Computed properties of Mg6Bi3Sb (Cm)

This crystal was modelled from Mg3Sb2 (P-3m1) by replacing 75% of the Sb by Bi in an ordered pattern.

We optimised the atoms and lattice with plane-wave PBEsol in VASP, keeping the symmetry. For comparison we relaxed it with the machine-learned potential PET-OMAD-S and PBE (GPAW).

Computing times, on virtual CPUs of a shared server
Method | k-points | One run
PBEsol (VASP) | 6×6×6 | not given
PBE (GPAW) | 6×6×6 | 5.4 min on 8 CPUs
LAK (VASP) | 6×6×6 | not given
PET-OMAD-S | n/a | under 1 s on 1 CPU
One run is the wall time to compute the 10-atom cell from scratch, at fixed geometry with those k-points, plus any analysis of its bands, orbitals and charges, which differs between methods.

Property | Method and value
Formation energy (eV/atom) | PBEsol gives −0.272, PET-OMAD-S gives −0.275, PBE gives −0.263
Volume per atom (Å³) | PBEsol gives 27.08, PET-OMAD-S gives 27.08, PBE gives 27.97
Bulk modulus (GPa) | PET-OMAD-S gives 38

It has no band gap in PBEsol.

At 0 K, PBEsol finds a vibration that is very soft or unstable.

The crystal is monoclinic (Cm). Its primitive cell in POSCAR format:
Mg6Bi3Sb
1.0
-2.3187 4.0161 0
-6.9283 -4.0001 0.0063
4.6185 -0.0109 7.2971
Mg Bi Sb
6 3 1
Direct
0.0009 0.9928 0.0017
0.502 0.5095 0.004
0.6847 0.0159 0.3694
0.1841 0.5188 0.3682
0.3141 0.9838 0.6282
0.8129 0.4776 0.6257
0.8914 0.2236 0.7827
0.3894 0.7232 0.7787
0.6076 0.275 0.2152
0.1131 0.7799 0.2262